Relaxed structures: BaSrTi2O6

In BaSrTi2O6, every Ba atom was replaced by Ca, Sn or Pb. Each began in the structure of BaSrTi2O6, and the atoms and the lattice relaxed within its symmetry.

SnSrTi2O6 (P4mm), unstable to distortion according to a learned potential, relaxed in PBE (VASP):
{"group": "P4mm", "cell": {"a": 3.832, "c": 9.128}, "sites": [["O", "1a", 0, 0, 0.248], ["O", "1a", 0, 0, 0.7655], ["O", "2c", 0, 0.5, 0.0064], ["O", "2c", 0, 0.5, 0.515], ["Sn", "1b", 0.5, 0.5, 0.838], ["Sr", "1b", 0.5, 0.5, 0.3401], ["Ti", "1a", 0, 0, 0.0551], ["Ti", "1a", 0, 0, 0.5706]]}
